Crystal record: Mg4As3P5 (P1)

This crystal was built from MgP2 (Pna21) by replacing 37.5% of the P by As in an ordered pattern.

r2SCAN: meta-GGA DFT (VASP), gave the structure
HSE06: hybrid DFT (VASP), relaxed for itself
PBEsol: plane-wave DFT (VASP), relaxed for itself

Computing times, on virtual CPUs of a shared Intel Xeon server
Method | k-points | One run
r2SCAN (VASP) | 3×5×5 | not given
PBEsol (VASP) | 3×5×5 | not given
GLLB-SC (GPAW) | 3×5×5 | 4.3 min on 2 CPUs
TASK (GPAW) | 3×5×5 | 5.2 min on 4 CPUs
HSE06 (VASP) | 2×3×3 | not given
One run is the wall time to compute the 12-atom cell from scratch, at fixed geometry with those k-points, plus any analysis of its bands, orbitals and charges, which differs between methods. Semilocal runs correct the energies, forces and stresses of HSE06 (VASP) for a coarse k-mesh, and a single run's time leaves them out.

The formation energy's elemental references include orthorhombic P. The HSE06 k-mesh is coarse, which can put its gap about 0.05 eV off.

data_Mg4As3P5
_symmetry_space_group_name_H-M 'P1'
_symmetry_Int_Tables_number 1
_cell_length_a 5.375
_cell_length_b 5.458
_cell_length_c 9.99
_cell_angle_alpha 89.42
_cell_angle_beta 89.94
_cell_angle_gamma 90
loop_
_atom_site_label
_atom_site_fract_x
_atom_site_fract_y
_atom_site_fract_z
Mg1 0.0176 0.8936 0.1455
Mg2 0.5062 0.1178 0.8543
Mg3 0.4863 0.4077 0.354
Mg4 0.9872 0.5928 0.6463
P1 0.1515 0.2703 0.0049
As1 0.6518 0.7314 0.9952
P2 0.6411 0.7647 0.4963
P3 0.1407 0.2375 0.5035
P4 0.3375 0.5455 0.1226
P5 0.8564 0.4357 0.8777
As2 0.8351 0.0599 0.3701
As3 0.3339 0.9431 0.6296

Property | Method and value
Band gap (eV) | r2SCAN gives 1.48, HSE06 gives 1.97, PBEsol gives 1.14
Formation energy (eV/atom) | r2SCAN gives −0.430, HSE06 gives −0.414, PBEsol gives −0.293
Volume per atom (Å³) | r2SCAN gives 24.42, HSE06 gives 24.41, PBEsol gives 24.35
Mean static permittivity | PBEsol gives 10.2

In r2SCAN the gap is indirect; the valence edge is mainly P p and As p.

At 0 K, PBEsol finds no imaginary vibration at the zone centre. Its r2SCAN energy of mixing from MgP2 and MgAs2 in the Pna21 structure is +19 meV/atom.